FePt6Cu (I4/mmm)

The starting structure is a calculated one, made by putting other elements into a structure from the Materials Project or the Crystallography Open Database and relaxing it with the learned potential PET-OMat.

Structure relaxed by PBEsol in the program VASP. Also run on that structure: r2SCAN (VASP). Relaxed separately: the machine-learned potential MACE-MPA-0.

Computing times, on virtual CPUs of a shared AMD EPYC server
Method | k-points | One run
PBEsol (VASP) | 6×6×4 | not given
r2SCAN (VASP) | 6×6×4 | not given
MACE-MPA-0 | n/a | under 1 s on 1 CPU
PBEsol+DMFT (w2dynamics) | 8×8×8 | 7.3 min on 8 CPUs
One run is the wall time to compute the 16-atom cell from scratch, at fixed geometry with those k-points, plus any analysis of its bands, orbitals and charges, which differs between methods. DMFT's k-points and times are for primitive cells, which can have fewer atoms, and one run covers its bands and all the iterations of its loop.

The relaxed crystal lies within 0.1 Å of the higher symmetry Fm-3m. In a test of crystals so near a higher symmetry, about one in twenty had stopped over 1 meV per atom short of its minimum. The density of states is a broadened average over interpolated bands, and can be 20% or more from the value at the Fermi level itself. Bulk FePt6Cu was computed with one antiparallel order, which can lower its symmetry. At its relaxed geometry under PBEsol, the parallel order ends about 55 meV per magnetic atom higher, and no other order was tried.

data_FePt6Cu
_symmetry_space_group_name_H-M 'I4/mmm'
_symmetry_Int_Tables_number 139
_cell_length_a 5.44
_cell_length_b 5.44
_cell_length_c 7.678
_cell_angle_alpha 90
_cell_angle_beta 90
_cell_angle_gamma 90
loop_
_atom_site_label
_atom_site_fract_x
_atom_site_fract_y
_atom_site_fract_z
Fe1 0 0 0
Cu1 0 0 0.5
Pt1 0 0.5 0
Pt2 0.25 0.25 0.25

Property | Method and value
Formation energy (eV/atom) | PBEsol gives −0.148, MACE-MPA-0 gives −0.160
Volume per atom (Å³) | PBEsol gives 14.20, MACE-MPA-0 gives 14.87
Bulk modulus (GPa) | MACE-MPA-0 gives 233
Density of states within 0.4 eV of E_F (states/eV per atom) | PBEsol gives 1.00, r2SCAN gives 0.87

It has no band gap in PBEsol, and the states at the Fermi level are mainly Pt d. Dynamical mean-field theory (PBEsol+DMFT in w2dynamics; U = 6.6 eV and J = 0.82 eV on Fe d) describes the paramagnet at 600 K. Such results depend on U and J. The paramagnet is a metal whose carriers scatter strongly off the large moments of Fe, so no mass enhancement is given. It has unscreened d moments of up to 2.9 μB.

The measured saturation moment per atom is 0.5125 μB at 5 K (Takahashi et al., 2008; on samples of about this composition whose sites are disordered; it includes the orbital moment), while PBEsol gives 0.00 μB.

At 0 K, MACE-MPA-0 finds no imaginary vibration in a supercell of 64 atoms.